Tetragonal BaSr2PbO5 from first principles

BaSr2PbO5 was built from Ba3GeO5 (P-43m) by replacing Ge by Pb, then replacing 66.7% of the Ba by Sr in an ordered pattern.

We optimised the atoms and lattice with plane-wave HSE06 in VASP, keeping the symmetry. We then ran rSCAN (VASP) on the result. For comparison we relaxed it with r2SCAN (VASP) and the machine-learned potential MACE-MPA-0.

Computing times, on virtual CPUs of a shared Intel Xeon server
Method | k-points | One run
HSE06 (VASP) | 3×3×3 | 8.4 min on 8 CPUs
r2SCAN (VASP) | 4×4×4 | 4.3 min on 1 CPU
rSCAN (VASP) | 4×4×4 | 5.4 min on 1 CPU
MS1 (VASP) | 4×4×4 | 3.8 min on 1 CPU
B3LYP (VASP) | 3×3×3 | 3.4 min on 8 CPUs
MACE-MPA-0 | n/a | under 1 s on 1 CPU
One run is the wall time to compute the 9-atom cell from scratch, at fixed geometry with those k-points, plus any analysis of its bands, orbitals and charges, which differs between methods. Semilocal runs correct the energies, forces and stresses of HSE06 (VASP) for a coarse k-mesh, and a single run's time leaves them out.

A machine-learned potential finds that this structure, once disturbed, distorts and gains at least 6 meV per atom. Spin-orbit coupling is left out of the properties listed below, though the crystal holds Pb. The HSE06 k-mesh is coarse, which can put its gap about 0.05 eV off.

The crystal is tetragonal, P-42m (No. 111), with a = 5.512 Å, c = 5.754 Å. Its sites are O 1b (1/2, 1/2, 1/2), 4n (0.205, 0.205, 0.221); Pb 1a (0, 0, 0); Sr 2f (0, 1/2, 1/2); Ba 1d (1/2, 1/2, 0). Ba has 6 O at 2.63 to 2.88 Å; Sr has 6 O at 2.55 to 2.76 Å; Pb has 4 O at 2.04 Å.

Property | Method and value
Band gap (eV) | HSE06 gives 1.68, r2SCAN gives 0.76, rSCAN gives 0.81
Formation energy (eV/atom) | HSE06 gives −2.067, r2SCAN gives −2.258, MACE-MPA-0 gives −2.221
Volume per atom (Å³) | HSE06 gives 19.42, r2SCAN gives 19.51, MACE-MPA-0 gives 20.04
Bulk modulus (GPa) | MACE-MPA-0 gives 71
Harmonic-mean electron mass (m_e) | r2SCAN gives 0.413

In HSE06 the gap is nearly direct.

At 0 K, MACE-MPA-0 finds a vibration that is very soft or unstable.